Relaxed structures: BaSi2

Films of BaSi2 with (110) faces were cut to different thicknesses. Each has the bulk's composition, and bare surfaces. The in-plane lattice was held at the bulk's, and all atoms relaxed.

BaSi2 (I41/amd), relaxed in PBE (GPAW):
{"group": "I4_1/amd", "origin": 2, "cell": {"a": 4.679, "c": 14.208}, "sites": [["Ba", "4b", 0, 0.25, 0.375], ["Si", "8e", 0, 0.25, 0.7921]]}

The (110) surface of BaSi2 (I41/amd), 5.0 Å film, relaxed in PBE (GPAW):
9
Lattice="7.8368 0.0008 0 -2.7957 5.9994 0 0 0 16.304" pbc="T T F"
Ba -1.398 3 6.295
Si 1.036 0.51 6.825
Si 4.005 5.49 6.825
Si 5.042 0.524 8.152
Ba 2.521 3 8.152
Si -0.001 5.476 8.152
Si 5.382 2.535 9.479
Si -0.341 3.465 9.479
Ba 0 0 10.009

The (110) surface of BaSi2 (I41/amd), 6.6 Å film, relaxed in PBE (GPAW):
12
Lattice="7.8368 0.0008 0 -2.7957 5.9994 0 0 0 17.9559" pbc="T T F"
Ba -1.398 3 6.404
Si 1.073 0.43 6.75
Si 3.968 5.57 6.75
Ba 2.521 3 8.009
Si 5.021 0.5 8.212
Si 0.02 5.5 8.212
Si 5.336 2.501 9.744
Si -0.295 3.499 9.744
Ba 0 0 9.947
Si 1.447 2.57 11.206
Si 3.594 3.431 11.206
Ba 3.918 0 11.552

The (110) surface of BaSi2 (I41/amd), 8.3 Å film, relaxed in PBE (GPAW):
15
Lattice="7.8368 0.0008 0 -2.7957 5.9994 0 0 0 19.6079" pbc="T T F"
Ba -1.398 3 6.387
Si 1.093 0.395 6.678
Si 3.948 5.605 6.678
Si 4.989 0.535 8.142
Ba 2.521 3 8.1
Si 0.052 5.465 8.142
Ba 0 0 9.804
Si 5.362 2.499 9.804
Si -0.321 3.502 9.804
Ba 3.918 0 11.508
Si 1.422 2.524 11.466
Si 3.619 3.476 11.466
Si 1.006 0.582 12.93
Si 4.035 5.418 12.93
Ba -1.398 3 13.22
